Relaxed structures: RuSi2

In RuSi2, every Ru atom was replaced by Ti or Co. Each began in the structure of RuSi2, and the atoms and the lattice relaxed within its symmetry.

CoSi2 (Fm-3m), held on the lattice of RuSi2, spin-polarized, relaxed in PBE (Quantum ESPRESSO):
{"group": "Fm-3m", "cell": {"a": 5.679}, "sites": [["Co", "4a", 0, 0, 0], ["Si", "8c", 0.25, 0.25, 0.25]]}
